Relaxed structures: SnGe3

One point defect at a time was put into SnGe3: Ge-on-Sn antisite (site 1 of 2); Sn vacancy (site 2 of 2); H interstitial. The perfect cell has 32 atoms. Its lattice was held, and the atoms relaxed.

SnGe3 (P3m1), relaxed in LDA (GPAW):
{"group": "P3m1", "cell": {"a": 4.097, "c": 13.696}, "sites": [["Ge", "1a", 0, 0, 0.0816], ["Ge", "1a", 0, 0, 0.6127], ["Ge", "1a", 0, 0, 0.9034], ["Ge", "1b", "1/3", "2/3", 0.1363], ["Ge", "1c", "2/3", "1/3", 0.6676], ["Ge", "1c", "2/3", "1/3", 0.8479], ["Sn", "1a", 0, 0, 0.4232], ["Sn", "1b", "1/3", "2/3", 0.3273]]}

A neutral Ge-on-Sn antisite (site 1 of 2) in SnGe3 (P3m1), 32-atom cell, relaxed in LDA (GPAW):
{"group": "P3m1", "cell": {"a": 8.195, "c": 13.696}, "sites": [["Ge", "1a", 0, 0, 0.0962], ["Ge", "1a", 0, 0, 0.3989], ["Ge", "1a", 0, 0, 0.5804], ["Ge", "1a", 0, 0, 0.9181], ["Ge", "1b", "1/3", "2/3", 0.8632], ["Ge", "1c", "2/3", "1/3", 0.1525], ["Ge", "1c", "2/3", "1/3", 0.3331], ["Ge", "3d", 0.0007, 0.5004, 0.388], ["Ge", "3d", 0.1651, 0.3303, 0.3349], ["Ge", "3d", 0.166, 0.332, 0.1533], ["Ge", "3d", 0.3314, 0.1657, 0.8605], ["Ge", "3d", 0.5001, 0.0001, 0.0963], ["Ge", "3d", 0.5004, 0.0008, 0.917], ["Sn", "1b", "1/3", "2/3", 0.6723], ["Sn", "3d", 0.3203, 0.1602, 0.6678], ["Sn", "3d", 0.5006, 0.0012, 0.5772]]}

A neutral Sn vacancy (site 2 of 2) in SnGe3 (P3m1), 32-atom cell, relaxed in LDA (GPAW):
{"group": "P3m1", "cell": {"a": 8.195, "c": 13.696}, "sites": [["Ge", "1a", 0, 0, 0.0938], ["Ge", "1a", 0, 0, 0.3885], ["Ge", "1a", 0, 0, 0.9129], ["Ge", "1b", "1/3", "2/3", 0.8308], ["Ge", "1c", "2/3", "1/3", 0.1545], ["Ge", "1c", "2/3", "1/3", 0.3401], ["Ge", "3d", 0.0023, 0.5011, 0.3961], ["Ge", "3d", 0.0143, 0.5072, 0.9138], ["Ge", "3d", 0.1672, 0.3343, 0.1515], ["Ge", "3d", 0.1684, 0.3368, 0.3331], ["Ge", "3d", 0.3387, 0.1693, 0.8626], ["Ge", "3d", 0.5001, 0.0002, 0.0944], ["Sn", "1a", 0, 0, 0.5799], ["Sn", "3d", 0.0815, 0.5407, 0.5882], ["Sn", "3d", 0.3556, 0.1778, 0.6696]]}

A neutral H interstitial in SnGe3 (P3m1), 32-atom cell, relaxed in LDA (GPAW):
{"group": "P3m1", "cell": {"a": 8.195, "c": 13.696}, "sites": [["Ge", "1a", 0, 0, 0.1534], ["Ge", "1a", 0, 0, 0.3341], ["Ge", "1b", "1/3", "2/3", 0.0964], ["Ge", "1b", "1/3", "2/3", 0.3987], ["Ge", "1b", "1/3", "2/3", 0.9193], ["Ge", "1c", "2/3", "1/3", 0.8672], ["Ge", "3d", 0.0017, 0.5009, 0.1528], ["Ge", "3d", 0.0057, 0.5028, 0.3326], ["Ge", "3d", 0.1671, 0.3343, 0.8656], ["Ge", "3d", 0.3311, 0.1656, 0.9198], ["Ge", "3d", 0.3336, 0.1668, 0.098], ["Ge", "3d", 0.3368, 0.1684, 0.3849], ["H", "1a", 0, 0, 0.7232], ["Sn", "1b", "1/3", "2/3", 0.5911], ["Sn", "1c", "2/3", "1/3", 0.6759], ["Sn", "3d", 0.1553, 0.3105, 0.6759], ["Sn", "3d", 0.342, 0.171, 0.5731]]}
